Relaxed structures: HfZr3N4

Superlattices of HfZr3N4 and HfZr3C4 were built with (010) interfaces. Each has n planes of N and then n of C, and n was varied. Each stands free: its atoms and lattice relaxed, so the two kinds of layer share one in-plane lattice. The two pure crystals are given unstrained, in the same structure.

HfZr3C2N2 (Cmmm), 1 + 1 superlattice, relaxed in r2SCAN (VASP):
{"group": "Cmmm", "cell": {"a": 6.557, "b": 9.25, "c": 3.275}, "sites": [["C", "4i", 0, 0.2483, 0], ["Hf", "2a", 0, 0, 0], ["N", "4h", 0.2439, 0, 0.5], ["Zr", "2b", 0, 0.5, 0], ["Zr", "4f", 0.25, 0.25, 0.5]]}

HfZr3C2N2 (Cmmm), 1 + 1 superlattice, relaxed in PBEsol (VASP):
{"group": "Cmmm", "cell": {"a": 6.508, "b": 9.185, "c": 3.252}, "sites": [["C", "4i", 0, 0.2485, 0], ["Hf", "2a", 0, 0, 0], ["N", "4h", 0.2448, 0, 0.5], ["Zr", "2b", 0, 0.5, 0], ["Zr", "4f", 0.25, 0.25, 0.5]]}

HfZr3C2N2 (Pmm2), 2 + 2 superlattice, relaxed in r2SCAN (VASP):
{"group": "Pmm2", "cell": {"a": 3.272, "b": 6.551, "c": 9.282}, "sites": [["C", "1a", 0, 0, 0.7559], ["C", "1b", 0, 0.5, 0.7528], ["C", "2h", 0.5, 0.2528, 0.496], ["Hf", "1a", 0, 0, 0.9962], ["Hf", "1b", 0, 0.5, 0.5017], ["N", "1a", 0, 0, 0.2434], ["N", "1b", 0, 0.5, 0.2483], ["N", "2h", 0.5, 0.2429, 0.0039], ["Zr", "1a", 0, 0, 0.5019], ["Zr", "1b", 0, 0.5, 0.9958], ["Zr", "2h", 0.5, 0.2503, 0.748], ["Zr", "2h", 0.5, 0.2511, 0.2541]]}

HfZr3C2N2 (Pmm2), 2 + 2 superlattice, relaxed in PBEsol (VASP):
{"group": "Pmm2", "cell": {"a": 3.249, "b": 6.502, "c": 9.214}, "sites": [["C", "1a", 0, 0, 0.755], ["C", "1b", 0, 0.5, 0.7526], ["C", "2h", 0.5, 0.2523, 0.4965], ["Hf", "1a", 0, 0, 0.9972], ["Hf", "1b", 0, 0.5, 0.5009], ["N", "1a", 0, 0, 0.2443], ["N", "1b", 0, 0.5, 0.249], ["N", "2h", 0.5, 0.2438, 0.0032], ["Zr", "1a", 0, 0, 0.501], ["Zr", "1b", 0, 0.5, 0.9972], ["Zr", "2h", 0.5, 0.2503, 0.7488], ["Zr", "2h", 0.5, 0.2512, 0.2529]]}

HfZr3C4 (Cmmm), relaxed in r2SCAN (VASP):
{"group": "Cmmm", "cell": {"a": 6.637, "b": 9.387, "c": 3.319}, "sites": [["C", "4h", 0.2471, 0, 0.5], ["C", "4i", 0, 0.2486, 0], ["Hf", "2a", 0, 0, 0], ["Zr", "2b", 0, 0.5, 0], ["Zr", "4f", 0.25, 0.25, 0.5]]}

HfZr3C4 (Cmmm), relaxed in PBEsol (VASP):
{"group": "Cmmm", "cell": {"a": 6.583, "b": 9.31, "c": 3.292}, "sites": [["C", "4h", 0.2475, 0, 0.5], ["C", "4i", 0, 0.2487, 0], ["Hf", "2a", 0, 0, 0], ["Zr", "2b", 0, 0.5, 0], ["Zr", "4f", 0.25, 0.25, 0.5]]}
